Monoclinic BiSbSe2I2 from first principles

The starting structure is that of SbSeI (Pnma), with 1/2 of the Sb replaced by Bi in one ordered arrangement.

How was it computed?
Structure relaxed by PBE+D3(BJ) in the program GPAW. Also run on that structure: the hybrid HSEsol (VASP). Relaxed separately: the machine-learned potential PET-OMat-S+D3(BJ).

Computing times, on virtual CPUs of a shared server
Method | k-points | One run
PBE+D3(BJ) (GPAW) | 3×6×2 | 2.2 min on 4 CPUs
HSEsol (VASP) | 2×3×1 | not given
PET-OMat-S+D3(BJ) | n/a | under 1 s on 1 CPU
One run is the wall time to compute the 12-atom cell from scratch, at fixed geometry with those k-points, plus any analysis of its bands, orbitals and charges, which differs between methods.

Spin-orbit coupling is left out of the properties listed below, though the crystal holds Bi, I and Sb. The formation energy's elemental references include the I2 molecule. In PBE+D3(BJ), the conduction edge lies off the points of symmetry and was only roughly located, which at times puts the electron mass 10% or more off.

Where are the atoms?
The crystal is monoclinic (P21/m). Its primitive cell in extended XYZ format, in Å:
12
Lattice="8.626 0 -0.0095 0 4.1573 0 -0.011 0 10.496" pbc="T T T"
Se 7.186 3.118 0.505
Se 1.429 1.039 9.982
Se 5.805 1.039 5.804
Se 2.81 3.118 4.682
Sb 1.085 3.118 1.325
Sb 7.53 1.039 9.162
I 0.129 3.118 7.108
I 8.486 1.039 3.379
I 4.434 3.118 8.733
I 4.181 1.039 1.754
Bi 5.435 3.118 3.877
Bi 3.18 1.039 6.609

What does the calculation predict?
Property | Method and value
Band gap (eV) | PBE+D3(BJ) gives 1.25, HSEsol gives 1.78
Formation energy (eV/atom) | PBE+D3(BJ) gives −0.534, PET-OMat-S+D3(BJ) gives −0.524
Volume per atom (Å³) | PBE+D3(BJ) gives 31.37, PET-OMat-S+D3(BJ) gives 31.36
Bulk modulus (GPa) | PET-OMat-S+D3(BJ) gives 20
Harmonic-mean electron mass (m_e) | PBE+D3(BJ) gives 0.279

In PBE+D3(BJ) the gap is indirect; the valence edge is mainly I p and Se p.

What is known of its stability?
At 0 K, PET-OMat-S+D3(BJ) finds no imaginary vibration in a supercell of 24 atoms.